Relaxed structures: ThBrCl

Sheets with different numbers of (001) layers were taken from layered ThBrCl, stacked as in the bulk. Indices refer to the conventional cell of the ordered crystal (P21/m). On the hexagonal axes of the simpler crystal in which Cl and Br aren't told apart, (001) is of the type {0001}. Each sheet stands free in vacuum, and its atoms and in-plane lattice relaxed.

A sheet of ThBrCl (P21/m), 1 layer, relaxed in r2SCAN+D3(BJ):
6
Lattice="3.6291 0 0 0 6.2967 0 0 0 17.3678" pbc="T T F"
Br 2.722 3.674 6.507
Cl 0.907 0.526 6.68
Th 2.722 1.56 8.683
Th 0.907 4.736 8.685
Cl 2.722 5.771 10.688
Br 0.907 2.623 10.861

A sheet of ThBrCl (P21/m), 1 layer, relaxed in rVV10:
6
Lattice="3.6773 0 0 0 6.3738 0 0 0 17.3678" pbc="T T F"
Br 2.758 3.719 6.479
Cl 0.919 0.533 6.661
Th 2.758 1.581 8.683
Th 0.919 4.792 8.685
Cl 2.758 5.84 10.707
Br 0.919 2.654 10.889

A sheet of ThBrCl (P21/m), 2 layers, relaxed in r2SCAN+D3(BJ):
12
Lattice="3.6278 0 0 0 6.2957 0 0 0 24.655" pbc="T T F"
Br 2.721 3.67 6.468
Cl 0.907 0.519 6.635
Th 2.721 1.552 8.637
Th 0.907 4.734 8.647
Cl 2.721 5.771 10.652
Br 0.907 2.612 10.806
Br 2.721 3.831 13.849
Cl 0.907 0.673 14.003
Th 2.721 1.709 16.008
Th 0.907 4.891 16.018
Cl 2.721 5.925 18.02
Br 0.907 2.773 18.188

A sheet of ThBrCl (P21/m), 2 layers, relaxed in rVV10:
12
Lattice="3.6786 0 0 0 6.3767 0 0 0 24.655" pbc="T T F"
Br 2.759 3.724 6.47
Cl 0.92 0.529 6.646
Th 2.759 1.578 8.664
Th 0.92 4.797 8.679
Cl 2.759 5.851 10.703
Br 0.92 2.645 10.861
Br 2.759 3.881 13.794
Cl 0.92 0.676 13.952
Th 2.759 1.73 15.976
Th 0.92 4.948 15.991
Cl 2.759 5.997 18.009
Br 0.92 2.803 18.185
